Crystal record: Co2CdSi (P4/mmm)

The starting structure is that of CoAl (Pm-3m), with Al replaced by equal parts of Cd and Si in one ordered arrangement.

Method
The geometry is from PBE (Quantum ESPRESSO, 45 Ry cutoff) under symmetry constraints. Values from the machine-learned potential SevenNet-0 follow a separate relaxation.

Computing times, on virtual CPUs of a shared server
Method | k-points | One run
PBE (Quantum ESPRESSO) | 12×12×5 | 96 s on 2 CPUs
SevenNet-0 | n/a | under 1 s on 1 CPU
One run is the wall time to compute the 4-atom cell from scratch, at fixed geometry with those k-points, plus any analysis of its bands, orbitals and charges, which differs between methods.

The density of states is a broadened average over interpolated bands, and can be 20% or more from the value at the Fermi level itself. The properties listed below are for a state with no moment on Co. The Fermi velocity is from interpolated bands, which at times puts it 10 to 20% too low.

Properties
Property | Method and value
Formation energy (eV/atom) | PBE gives −0.170, SevenNet-0 gives −0.226
Volume per atom (Å³) | PBE gives 12.77, SevenNet-0 gives 12.99
Bulk modulus (GPa) | SevenNet-0 gives 186
Density of states at E_F (states/eV per atom) | PBE gives 0.61
Shear modulus (GPa) | SevenNet-0 gives 57
Debye temperature from elasticity (K) | SevenNet-0 gives 374
Highest phonon at Γ (cm⁻¹) | SevenNet-0 gives 290
Mean Fermi velocity (10⁵ m/s) | PBE gives 3.2

It has no band gap in PBE, and the states at the Fermi level are mainly Co d.

Stability
At 0 K, PBE in the program VASP finds no imaginary vibration at the zone centre.

Structure
The crystal is tetragonal (P4/mmm). Its primitive cell in JSON:
{"lattice_angstrom": [[2.775, 0.0, 0.0], [0.0, 2.775, 0.0], [0.0, 0.0, 6.6321]], "species": ["Si", "Co", "Co", "Cd"], "fractional": [[0.0, 0.0, 0.0], [0.5, 0.5, 0.1961], [0.5, 0.5, 0.8039], [0.0, 0.0, 0.5]]}